Relaxed structures: Ba2ZnWO6

In Ba2ZnWO6, every Ba atom was replaced by Ca or Pb. Each began in the structure of Ba2ZnWO6, and the atoms and the lattice relaxed within its symmetry.

Ca2ZnWO6 (Fm-3m), unstable to distortion according to a learned potential, relaxed in PBEsol (VASP):
{"group": "Fm-3m", "cell": {"a": 7.833}, "sites": [["Ca", "8c", 0.25, 0.25, 0.25], ["O", "24e", 0, 0, 0.2432], ["W", "4a", 0, 0, 0], ["Zn", "4b", 0, 0, 0.5]]}

Ca2ZnWO6 (Fm-3m), unstable to distortion according to a learned potential, relaxed in r2SCAN (VASP):
{"group": "Fm-3m", "cell": {"a": 7.85}, "sites": [["Ca", "8c", 0.25, 0.25, 0.25], ["O", "24e", 0, 0, 0.2428], ["W", "4a", 0, 0, 0], ["Zn", "4b", 0, 0, 0.5]]}

Pb2ZnWO6 (Fm-3m), unstable to distortion according to a learned potential, relaxed in PBEsol (VASP):
{"group": "Fm-3m", "cell": {"a": 7.979}, "sites": [["O", "24e", 0, 0, 0.241], ["Pb", "8c", 0.25, 0.25, 0.25], ["W", "4a", 0, 0, 0], ["Zn", "4b", 0, 0, 0.5]]}

Pb2ZnWO6 (Fm-3m), held on the lattice of Ba2ZnWO6, relaxed in PBEsol (VASP):
{"group": "Fm-3m", "cell": {"a": 8.089}, "sites": [["O", "24e", 0, 0, 0.2392], ["Pb", "8c", 0.25, 0.25, 0.25], ["W", "4a", 0, 0, 0], ["Zn", "4b", 0, 0, 0.5]]}

Pb2ZnWO6 (Fm-3m), held on the lattice of Ba2ZnWO6, relaxed in r2SCAN (VASP):
{"group": "Fm-3m", "cell": {"a": 8.138}, "sites": [["O", "24e", 0, 0, 0.2383], ["Pb", "8c", 0.25, 0.25, 0.25], ["W", "4a", 0, 0, 0], ["Zn", "4b", 0, 0, 0.5]]}
